Relaxed structures: Nb2WMoS8

Sheets with different numbers of (100) layers were taken from layered Nb2WMoS8, stacked as in the bulk. Indices refer to the conventional cell of the ordered crystal (Cm). Each sheet stands free in vacuum, and its atoms and in-plane lattice relaxed.

A sheet of Nb2WMoS8 (Cm), 1 layer, relaxed in PBE+D3(BJ) (VASP):
12
Lattice="11.2605 0 0 0 3.2441 0 0 0 16.1439" pbc="T T F"
S 1.904 0 6.529
S 7.538 0 6.528
S 4.662 1.622 6.502
S 10.299 1.622 6.498
Nb 5.601 0 8.07
Nb 11.244 0 8.07
Mo 2.828 1.622 8.07
W 8.469 1.622 8.07
S 1.904 0 9.611
S 7.538 0 9.612
S 4.662 1.622 9.638
S 10.299 1.622 9.643

A sheet of Nb2WMoS8 (Cm), 2 layers, relaxed in PBE+D3(BJ) (VASP):
24
Lattice="11.2393 0 0 0 3.2374 0 0 0 22.0045" pbc="T T F"
S 1.899 0 6.511
S 7.522 0 6.505
S 4.646 1.619 6.48
S 10.276 1.619 6.474
Nb 5.589 0 8.049
Nb 11.221 0 8.051
Mo 2.818 1.619 8.06
W 8.448 1.619 8.054
S 1.893 0 9.593
S 7.517 0 9.589
S 4.653 1.619 9.617
S 10.277 1.619 9.619
S 5.596 0 12.385
S 11.222 0 12.383
S 2.835 1.619 12.407
S 8.462 1.619 12.411
Mo 3.762 0 13.939
W 9.392 0 13.945
Nb 0.924 1.619 13.949
Nb 6.531 1.619 13.949
S 5.589 0 15.523
S 11.218 0 15.53
S 2.843 1.619 15.491
S 8.465 1.619 15.496
